Relaxed structures: CaMg5ZnCu

The Zn and Cu atoms of CaMg5ZnCu were arranged in different patterns on the sites that they share. All patterns used one cell of 16 atoms with 4 of these sites, and the atoms and the lattice relaxed.

CaMg5ZnCu (C2), relaxed in r2SCAN:
{"group": "C2", "cell": {"a": 9.265, "b": 10.5, "c": 4.026, "beta": 115.72}, "sites": [["Ca", "2a", 0, 0.0049, 0], ["Cu", "2b", 0, 0.2413, 0.5], ["Mg", "2b", 0, 0.4985, 0.5], ["Mg", "4c", 0.1855, 0.3419, 0.1855], ["Mg", "4c", 0.1953, 0.6529, 0.1953], ["Zn", "2b", 0, 0.7657, 0.5]]}

CaMg5ZnCu (C2), relaxed in PBEsol:
{"group": "C2", "cell": {"a": 9.236, "b": 10.445, "c": 3.999, "beta": 115.64}, "sites": [["Ca", "2a", 0, 0.0057, 0], ["Cu", "2b", 0, 0.2407, 0.5], ["Mg", "2b", 0, 0.4986, 0.5], ["Mg", "4c", 0.1862, 0.3426, 0.1862], ["Mg", "4c", 0.1968, 0.6518, 0.1969], ["Zn", "2b", 0, 0.7662, 0.5]]}

CaMg5ZnCu (C2/m), relaxed in PBEsol:
{"group": "C2/m", "cell": {"a": 9.229, "b": 10.436, "c": 8.017, "beta": 115.75}, "sites": [["Ca", "4i", 0.003, 0.5, 0.2467], ["Cu", "4g", 0, 0.2588, 0], ["Mg", "2a", 0, 0, 0], ["Mg", "2c", 0, 0, 0.5], ["Mg", "8j", 0.1877, 0.1552, 0.34], ["Mg", "8j", 0.1946, 0.1541, 0.8509], ["Zn", "4h", 0, 0.2667, 0.5]]}

CaMg5ZnCu (C2/c), relaxed in PBEsol:
{"group": "C2/c", "cell": {"a": 9.227, "b": 10.454, "c": 8.01, "beta": 115.8}, "sites": [["Ca", "4b", 0, 0.5, 0], ["Cu", "4e", 0, 0.2581, 0.75], ["Mg", "4e", 0, 0.0002, 0.25], ["Mg", "8f", 0.1874, 0.156, 0.5983], ["Mg", "8f", 0.1956, 0.1529, 0.0934], ["Zn", "4e", 0, 0.2663, 0.25]]}
